Relaxed structures: HfPd6Zn5

Films of HfPd6Zn5 with (010) faces were cut to different thicknesses. Each has the bulk's composition, and bare surfaces. Indices refer to the conventional cell of the ordered crystal (Cmmm). On the tetragonal axes of the simpler crystal in which Zn and Hf aren't told apart, (010) is of the type {110}. The in-plane lattice was held at the bulk's, and all atoms relaxed.

HfPd6Zn5 (Cmmm), relaxed in PBEsol:
{"group": "Cmmm", "cell": {"a": 4.047, "b": 12.052, "c": 7.065}, "sites": [["Hf", "2a", 0, 0, 0], ["Pd", "4l", 0, 0.5, 0.255], ["Pd", "8n", 0, 0.1687, 0.2567], ["Zn", "2d", 0, 0, 0.5], ["Zn", "4i", 0, 0.3278, 0], ["Zn", "4j", 0, 0.3368, 0.5]]}

The (010) surface of HfPd6Zn5 (Cmmm), 6.0 Å film, relaxed in r2SCAN:
12
Lattice="7.0771 0 0 0 4.0794 0 0 0 17.1531" pbc="T T F"
Zn 0 0 6.401
Zn 3.539 0 6.551
Pd 1.787 2.04 6.586
Pd 5.29 2.04 6.586
Pd 1.798 0 8.577
Pd 5.279 0 8.577
Hf 0 2.04 8.577
Zn 3.539 2.04 8.577
Zn 3.539 0 10.602
Pd 1.787 2.04 10.567
Pd 5.29 2.04 10.567
Zn 0 0 10.752

The (010) surface of HfPd6Zn5 (Cmmm), 6.0 Å film, relaxed in PBEsol:
12
Lattice="7.0653 0 0 0 4.0471 0 0 0 17.1531" pbc="T T F"
Zn 0 0 6.416
Zn 3.533 0 6.558
Pd 1.789 2.024 6.604
Pd 5.276 2.024 6.604
Pd 1.792 0 8.577
Pd 5.273 0 8.577
Hf 0 2.024 8.577
Zn 3.533 2.024 8.577
Pd 1.789 2.024 10.549
Pd 5.276 2.024 10.549
Zn 3.533 0 10.595
Zn 0 0 10.737

The (010) surface of HfPd6Zn5 (Cmmm), 12.0 Å film, relaxed in r2SCAN:
24
Lattice="7.0771 0 0 0 4.0794 0 0 0 23.1722" pbc="T T F"
Zn 0 0 6.393
Pd 1.769 2.04 6.545
Pd 5.308 2.04 6.545
Zn 3.539 0 6.555
Hf 0 2.04 8.521
Zn 3.539 2.04 8.502
Pd 1.803 0 8.576
Pd 5.274 0 8.576
Zn 3.539 0 10.533
Pd 1.832 2.04 10.593
Pd 5.245 2.04 10.593
Zn 0 0 10.656
Zn 0 2.04 12.516
Pd 1.832 0 12.58
Pd 5.245 0 12.58
Zn 3.539 2.04 12.639
Pd 1.803 2.04 14.596
Pd 5.274 2.04 14.596
Hf 0 0 14.652
Zn 3.539 0 14.67
Pd 1.769 0 16.627
Pd 5.308 0 16.627
Zn 3.539 2.04 16.617
Zn 0 2.04 16.779

The (010) surface of HfPd6Zn5 (Cmmm), 12.0 Å film, relaxed in PBEsol:
24
Lattice="7.0653 0 0 0 4.0471 0 0 0 23.1722" pbc="T T F"
Zn 0 0 6.43
Zn 3.533 0 6.573
Pd 1.778 2.024 6.588
Pd 5.287 2.024 6.588
Hf 0 2.024 8.541
Zn 3.533 2.024 8.535
Pd 1.8 0 8.597
Pd 5.265 0 8.597
Zn 3.533 0 10.545
Pd 1.823 2.024 10.602
Pd 5.242 2.024 10.602
Zn 0 0 10.657
Zn 0 2.024 12.516
Pd 1.823 0 12.57
Pd 5.242 0 12.57
Zn 3.533 2.024 12.628
Hf 0 0 14.631
Zn 3.533 0 14.637
Pd 1.8 2.024 14.575
Pd 5.265 2.024 14.575
Pd 1.778 0 16.584
Pd 5.287 0 16.584
Zn 3.533 2.024 16.599
Zn 0 2.024 16.743

The (010) surface of HfPd6Zn5 (Cmmm), 18.1 Å film, relaxed in r2SCAN:
36
Lattice="7.0771 0 0 0 4.0794 0 0 0 29.1913" pbc="T T F"
Zn 0 0 6.359
Zn 3.539 0 6.549
Pd 1.764 2.04 6.521
Pd 5.313 2.04 6.521
Hf 0 2.04 8.492
Zn 3.539 2.04 8.476
Pd 1.802 0 8.557
Pd 5.276 0 8.557
Zn 3.539 0 10.513
Zn 0 0 10.618
Pd 1.833 2.04 10.569
Pd 5.244 2.04 10.569
Zn 0 2.04 12.486
Pd 1.817 0 12.551
Pd 5.26 0 12.551
Zn 3.539 2.04 12.621
Hf 0 0 14.596
Zn 3.539 0 14.596
Pd 1.801 2.04 14.596
Pd 5.276 2.04 14.596
Pd 1.817 0 16.641
Pd 5.26 0 16.641
Zn 3.539 2.04 16.571
Zn 0 2.04 16.705
Zn 0 0 18.574
Pd 1.833 2.04 18.623
Pd 5.244 2.04 18.623
Zn 3.539 0 18.678
Pd 1.802 0 20.634
Pd 5.276 0 20.634
Hf 0 2.04 20.699
Zn 3.539 2.04 20.715
Zn 3.539 0 22.642
Pd 1.764 2.04 22.67
Pd 5.313 2.04 22.67
Zn 0 0 22.832

The (010) surface of HfPd6Zn5 (Cmmm), 18.1 Å film, relaxed in PBEsol:
36
Lattice="7.0653 0 0 0 4.0471 0 0 0 29.1913" pbc="T T F"
Zn 0 0 6.423
Zn 3.533 0 6.589
Pd 1.775 2.024 6.589
Pd 5.29 2.024 6.589
Hf 0 2.024 8.538
Zn 3.533 2.024 8.534
Pd 1.798 0 8.6
Pd 5.267 0 8.6
Zn 3.533 0 10.546
Zn 0 0 10.643
Pd 1.825 2.024 10.601
Pd 5.24 2.024 10.601
Zn 0 2.024 12.508
Pd 1.811 0 12.565
Pd 5.255 0 12.565
Zn 3.533 2.024 12.632
Hf 0 0 14.596
Zn 3.533 0 14.596
Pd 1.8 2.024 14.596
Pd 5.265 2.024 14.596
Pd 1.811 0 16.626
Pd 5.255 0 16.626
Zn 3.533 2.024 16.56
Zn 0 2.024 16.683
Zn 0 0 18.548
Zn 3.533 0 18.645
Pd 1.825 2.024 18.59
Pd 5.24 2.024 18.59
Pd 1.798 0 20.591
Pd 5.267 0 20.591
Hf 0 2.024 20.654
Zn 3.533 2.024 20.658
Zn 3.533 0 22.603
Pd 1.775 2.024 22.602
Pd 5.29 2.024 22.602
Zn 0 0 22.769
